ScCu2InO4 (P2/m)

The starting structure is that of CuInO2 (R-3m), with 1/2 of the In replaced by Sc in one ordered arrangement.

VASP relaxed the cell in PBE, with PBE PAW potentials (O, Sc_sv, Cu, In_d), a 520 eV cutoff, Gaussian smearing of 0.02 eV. That geometry also served for G0W0@PBE (VASP) and PBE+U (GPAW; U = 5.0 eV on Cu 3d). A copy was also relaxed with the machine-learned potential MACE-MPA-0.

Computing times, on virtual CPUs of a shared server
Method | k-points | One run
PBE (VASP) | 5×8×5 | not given
PBE+U (GPAW) | 5×8×5 | 5.7 min on 2 CPUs
r2SCAN (GPAW) | 5×8×5 | 7.5 min on 6 CPUs
B3LYP (VASP) | 3×5×3 | not given
G0W0@PBE (VASP) | 2×4×2 | not given
MACE-MPA-0 | n/a | under 1 s on 1 CPU
One run is the wall time to compute the 8-atom cell from scratch, at fixed geometry with those k-points, plus any analysis of its bands, orbitals and charges, which differs between methods.

The G0W0@PBE gap is rough, as its k-mesh is coarse.

data_ScCu2InO4
_symmetry_space_group_name_H-M 'P2/m'
_symmetry_Int_Tables_number 10
_cell_length_a 5.747
_cell_length_b 3.303
_cell_length_c 6.085
_cell_angle_alpha 90
_cell_angle_beta 107.98
_cell_angle_gamma 90
loop_
_atom_site_label
_atom_site_fract_x
_atom_site_fract_y
_atom_site_fract_z
O1 0.1144 0 0.3185
O2 0.5979 0.5 0.3197
Sc1 0.5 0 0.5
Cu1 0 0 0
Cu2 0.5 0.5 0
In1 0 0.5 0.5

Sc has 6 O at 2.15 Å; In has 6 O at 2.20 to 2.23 Å.

At 0 K, PBE finds no imaginary vibration at the zone centre.

Property | Method and value
Band gap (eV) | PBE gives 1.26, G0W0@PBE gives 2.33, PBE+U gives 1.46
Formation energy (eV/atom) | PBE gives −1.741, MACE-MPA-0 gives −1.867
Volume per atom (Å³) | PBE gives 13.73, MACE-MPA-0 gives 13.77
Mean static permittivity | PBE gives 12.0
Bulk modulus (GPa) | MACE-MPA-0 gives 120
Mean electronic permittivity | PBE gives 5.60

In PBE the gap is nearly direct; the valence edge is mainly Cu d. The hybrid B3LYP in the program VASP disagrees on the band gap, giving 3.00 eV.